Cubic Sn3AlN from first principles

Sn3AlN was modelled from Ti3AlN (Pm-3m) by replacing Ti by Sn.

Method
GPAW relaxed the cell in PBEsol, with GPAW's PBE PAW data sets, plane waves to 850 eV, Gaussian smearing of 0.1 eV. A copy was also relaxed with the machine-learned potential PET-OMat-S and LAK (VASP).

Computing times, on virtual CPUs of a shared server
Method | k-points | One run
PBEsol (GPAW) | 10×10×10 | 1.7 min on 2 CPUs
LAK (VASP) | 10×10×10 | not given
HSE03 (VASP) | 5×5×5 | not given
PET-OMat-S | n/a | under 1 s on 1 CPU
One run is the wall time to compute the 5-atom cell from scratch, at fixed geometry with those k-points, plus any analysis of its bands, orbitals and charges, which differs between methods.

A machine-learned potential finds that this structure, once disturbed, distorts and gains at least 272 meV per atom. The density of states is a broadened average over interpolated bands, and can be 20% or more from the value at the Fermi level itself.

Structure
data_Sn3AlN
_symmetry_space_group_name_H-M 'Pm-3m'
_symmetry_Int_Tables_number 221
_cell_length_a 4.693
_cell_length_b 4.693
_cell_length_c 4.693
_cell_angle_alpha 90
_cell_angle_beta 90
_cell_angle_gamma 90
loop_
_atom_site_label
_atom_site_fract_x
_atom_site_fract_y
_atom_site_fract_z
N1 0.5 0.5 0.5
Al1 0 0 0
Sn1 0 0.5 0.5

Stability
At 0 K, PET-OMat-S finds it unstable, with imaginary vibration at the zone centre (down to 198i cm⁻¹). In PBEsol it is unstable against its elements.

Properties
Property | PBEsol | PET-OMat-S | LAK
Formation energy (eV/atom) | 0.452 | 0.534 | 0.803
Volume per atom (Å³) | 20.67 | 21.75 | 21.83
Density of states at E_F (states/eV per atom) | 0.49 | n/a | 0.48

It has no band gap in PBEsol, and the states at the Fermi level are mainly Sn p and N p.